Crystal record: CaV2O6 (P4/mmm)

CaV2O6 was modelled from SrTa2O6 (P4/mmm) by replacing Sr by Ca, then replacing Ta by V.

Structure relaxed by HSE06 in the program VASP. Also run on that structure: SCAN (VASP). Relaxed separately: r2SCAN (VASP) and the machine-learned potential SevenNet-l3i5.

Computing times, on virtual CPUs of a shared Intel Xeon server
Method | k-points | One run
HSE06 (VASP) | 4×4×2 | 9.1 min on 16 CPUs
r2SCAN (VASP) | 8×8×4 | 5.5 min on 2 CPUs
SCAN (VASP) | 8×8×4 | 5.2 min on 2 CPUs
SevenNet-l3i5 | n/a | 1.3 s on 1 CPU
One run is the wall time to compute the 9-atom cell from scratch, at fixed geometry with those k-points, plus any analysis of its bands, orbitals and charges, which differs between methods. Semilocal runs correct the energies, forces and stresses of HSE06 (VASP) for a coarse k-mesh, and a single run's time leaves them out.

A machine-learned potential finds that this structure, once disturbed, distorts and gains at least 64 meV per atom. The HSE06 k-mesh is coarse, which can put its gap about 0.05 eV off.

The crystal is tetragonal, P4/mmm (No. 123), with a = 3.666 Å, c = 7.452 Å. Its sites are O 1c (1/2, 1/2, 0), 1d (1/2, 1/2, 1/2), 4i (0, 1/2, 0.242); Ca 1a (0, 0, 0); V 2h (1/2, 1/2, 0.263).

At 0 K, SevenNet-l3i5 finds it unstable, with imaginary vibration at the zone centre (down to 322i cm⁻¹).

Property | HSE06 | r2SCAN | SevenNet-l3i5 | SCAN
Band gap (eV) | 1.02 | 0.24 | n/a | 0.25
Formation energy (eV/atom) | −2.480 | −2.678 | n/a | n/a
Volume per atom (Å³) | 11.13 | 11.32 | 11.80 | n/a

In HSE06 the gap is indirect; the valence edge is mainly O p; the conduction edge is mainly V d.

A sample of this composition has been made, with a cell that fits C2/m (Lakshminarasimhan et al., 2022).